Relaxed structures: Ti2CO

In Ti2CO, one O atom in 7 was replaced by N or F. All runs used one cell of 28 atoms, in which the atoms and the lattice relaxed.

N substituting for O in Ti2CO (R-3m), 1 in 7, relaxed in PBEsol (VASP):
{"group": "R-3", "cell": {"a": 7.951, "c": 14.974}, "sites": [["C", "3a", 0, 0, 0], ["C", "18f", 0.0473, 0.2387, 0.6668], ["N", "3b", 0, 0, 0.5], ["O", "18f", 0.0454, 0.2342, 0.1669], ["Ti", "6c", 0, 0, 0.2578], ["Ti", "18f", 0.0488, 0.2388, 0.9239], ["Ti", "18f", 0.0491, 0.233, 0.4128]]}

F substituting for O in Ti2CO (R-3m), 1 in 7, relaxed in PBEsol (VASP):
{"group": "R-3", "cell": {"a": 7.983, "c": 15.096}, "sites": [["C", "3a", 0, 0, 0], ["C", "18f", 0.0494, 0.2369, 0.6651], ["F", "3b", 0, 0, 0.5], ["O", "18f", 0.0493, 0.2414, 0.1667], ["Ti", "6c", 0, 0, 0.2576], ["Ti", "18f", 0.0459, 0.2367, 0.9234], ["Ti", "18f", 0.0479, 0.2491, 0.4071]]}
